Relaxed structures: MgCdZn5Se7

In MgCdZn5Se7, every Mg atom was replaced by Ca, Cu or Ge. Each began in the structure of MgCdZn5Se7, and the atoms and the lattice relaxed within its symmetry.

MgCdZn5Se7 (R3m), relaxed in r2SCAN:
{"group": "R3m", "cell": {"a": 4.07, "c": 70.351}, "sites": [["Cd", "3a", 0, 0, 0.1451], ["Mg", "3a", 0, 0, 0.4261], ["Se", "3a", 0, 0, 0.0335], ["Se", "3a", 0, 0, 0.1826], ["Se", "3a", 0, 0, 0.3208], ["Se", "3a", 0, 0, 0.4626], ["Se", "3a", 0, 0, 0.6081], ["Se", "3a", 0, 0, 0.7462], ["Se", "3a", 0, 0, 0.8954], ["Zn", "3a", 0, 0, 0.2859], ["Zn", "3a", 0, 0, 0.5732], ["Zn", "3a", 0, 0, 0.7114], ["Zn", "3a", 0, 0, 0.8605], ["Zn", "3a", 0, 0, 0.9986]]}

CaCdZn5Se7 (R3m), unstable to distortion according to a learned potential, relaxed in PBEsol:
{"group": "R3m", "cell": {"a": 4.07, "c": 71.812}, "sites": [["Ca", "3a", 0, 0, 0.4271], ["Cd", "3a", 0, 0, 0.1488], ["Se", "3a", 0, 0, 0.0306], ["Se", "3a", 0, 0, 0.1852], ["Se", "3a", 0, 0, 0.3192], ["Se", "3a", 0, 0, 0.4666], ["Se", "3a", 0, 0, 0.6079], ["Se", "3a", 0, 0, 0.7417], ["Se", "3a", 0, 0, 0.8966], ["Zn", "3a", 0, 0, 0.2853], ["Zn", "3a", 0, 0, 0.5739], ["Zn", "3a", 0, 0, 0.7079], ["Zn", "3a", 0, 0, 0.8626], ["Zn", "3a", 0, 0, 0.9966]]}

CuCdZn5Se7 (R3m), relaxed in PBEsol:
{"group": "R3m", "cell": {"a": 3.986, "c": 69.204}, "sites": [["Cd", "3a", 0, 0, 0.143], ["Cu", "3a", 0, 0, 0.425], ["Se", "3a", 0, 0, 0.0353], ["Se", "3a", 0, 0, 0.1809], ["Se", "3a", 0, 0, 0.3218], ["Se", "3a", 0, 0, 0.4595], ["Se", "3a", 0, 0, 0.6081], ["Se", "3a", 0, 0, 0.7489], ["Se", "3a", 0, 0, 0.8945], ["Zn", "3a", 0, 0, 0.0002], ["Zn", "3a", 0, 0, 0.2866], ["Zn", "3a", 0, 0, 0.5729], ["Zn", "3a", 0, 0, 0.714], ["Zn", "3a", 0, 0, 0.8593]]}

GeCdZn5Se7 (R3m), unstable to distortion according to a learned potential, relaxed in PBEsol:
{"group": "R3m", "cell": {"a": 4.026, "c": 72.158}, "sites": [["Cd", "3a", 0, 0, 0.8514], ["Ge", "3a", 0, 0, 0.5732], ["Se", "3a", 0, 0, 0.1035], ["Se", "3a", 0, 0, 0.2578], ["Se", "3a", 0, 0, 0.3921], ["Se", "3a", 0, 0, 0.534], ["Se", "3a", 0, 0, 0.6806], ["Se", "3a", 0, 0, 0.8149], ["Se", "3a", 0, 0, 0.9691], ["Zn", "3a", 0, 0, 0.0032], ["Zn", "3a", 0, 0, 0.1375], ["Zn", "3a", 0, 0, 0.2919], ["Zn", "3a", 0, 0, 0.4261], ["Zn", "3a", 0, 0, 0.7147]]}
